Relaxed structures: Sc6Sn2O

In Sc6Sn2O, every O atom was replaced by C or N. Each began in the structure of Sc6Sn2O, and the atoms and the lattice relaxed within its symmetry.

Sc6Sn2O (P-3m1), relaxed in BLYP (VASP):
{"group": "P-3m1", "cell": {"a": 6.416, "c": 5.235}, "sites": [["O", "1a", 0, 0, 0], ["Sc", "6i", 0.1666, 0.3332, 0.2459], ["Sn", "2d", "1/3", "2/3", 0.7429]]}

Sc6Sn2O (P-3m1), relaxed in r2SCAN+rVV10 (our DFT code):
{"group": "P-3m1", "cell": {"a": 6.303, "c": 5.132}, "sites": [["O", "1a", 0, 0, 0], ["Sc", "6i", 0.1673, 0.3347, 0.2447], ["Sn", "2d", "1/3", "2/3", 0.7424]]}

Sc6Sn2C (P-3m1), relaxed in r2SCAN+rVV10 (our DFT code):
{"group": "P-3m1", "cell": {"a": 6.364, "c": 5.251}, "sites": [["C", "1a", 0, 0, 0], ["Sc", "6i", 0.1653, 0.3306, 0.2422], ["Sn", "2d", "1/3", "2/3", 0.7417]]}

Sc6Sn2N (P-3m1), relaxed in BLYP (VASP):
{"group": "P-3m1", "cell": {"a": 6.43, "c": 5.28}, "sites": [["N", "1a", 0, 0, 0], ["Sc", "6i", 0.1636, 0.3271, 0.2416], ["Sn", "2d", "1/3", "2/3", 0.7413]]}

Sc6Sn2N (P-3m1), relaxed in r2SCAN+rVV10 (our DFT code):
{"group": "P-3m1", "cell": {"a": 6.315, "c": 5.179}, "sites": [["N", "1a", 0, 0, 0], ["Sc", "6i", 0.165, 0.3301, 0.2413], ["Sn", "2d", "1/3", "2/3", 0.7407]]}

Sc6Sn2C (P-3m1), held on the lattice of Sc6Sn2O, relaxed in r2SCAN+rVV10 (our DFT code):
{"group": "P-3m1", "cell": {"a": 6.303, "c": 5.131}, "sites": [["C", "1a", 0, 0, 0], ["Sc", "6i", 0.1664, 0.3327, 0.2435], ["Sn", "2d", "1/3", "2/3", 0.7427]]}
